Relaxed structures: YTaO4

In YTaO4, every Y atom was replaced by In, La or Lu. Each began in the structure of YTaO4, and the atoms and the lattice relaxed within its symmetry.

InTaO4 (P2/c), held on the lattice of YTaO4, relaxed in r2SCAN (VASP):
{"group": "P2/c", "cell": {"a": 5.121, "b": 5.464, "c": 5.313, "beta": 96.46}, "sites": [["In", "2f", 0.5, 0.3127, 0.75], ["O", "4g", 0.2066, 0.1091, 0.9516], ["O", "4g", 0.2651, 0.3851, 0.4014], ["Ta", "2e", 0, 0.1713, 0.25]]}
